Ru4Ir2CoNi (Pmmn)

This crystal was derived from Ru2IrCo (I4/mmm; itself made from Ir by substitution) by making a 2 + 2 superlattice of Co and Ni (100) planes ({110} on the underlying tetragonal axes).

Method
Structure relaxed by PBE in the program VASP. Relaxed separately: the machine-learned potential MACE-MPA-0.

Computing times, on virtual CPUs of a shared server
Method | k-points | One run
PBE (VASP) | 9×5×5 | 2.7 min on 16 CPUs
MACE-MPA-0 | n/a | under 1 s on 1 CPU
One run is the wall time to compute the 16-atom cell from scratch, at fixed geometry with those k-points, plus any analysis of its bands, orbitals and charges, which differs between methods.

The density of states is a broadened average over interpolated bands, and can be 20% or more from the value at the Fermi level itself. The properties listed below are for a state with no moment on Co or Ni. The k-mesh alone can make changes of about 3% in the density of states, so its trend here is hardly resolved.

Properties
Formation energy (eV/atom): PBE gives 0.075, MACE-MPA-0 gives 0.070
Volume per atom (Å³): PBE gives 13.25, MACE-MPA-0 gives 13.38
Bulk modulus (GPa): MACE-MPA-0 gives 312
Density of states within 0.4 eV of E_F (states/eV per atom): PBE gives 1.32

It has no band gap in PBE.

Stability
At 0 K, MACE-MPA-0 finds no imaginary vibration in a supercell of 32 atoms. In PBE it is unstable against its elements.

Structure
The crystal is orthorhombic, Pmmn (No. 59, origin choice 1), with a = 3.719 Å, b = 7.664 Å, c = 7.437 Å. Its sites are Ni 2a (0, 0, 0.625); Co 2a (0, 0, 0.125); Ru 4e (0, 0.249, 0.375), 4e (0, 0.251, 0.876); Ir 2b (1/2, 0, 0.372), 2b (0, 1/2, 0.122).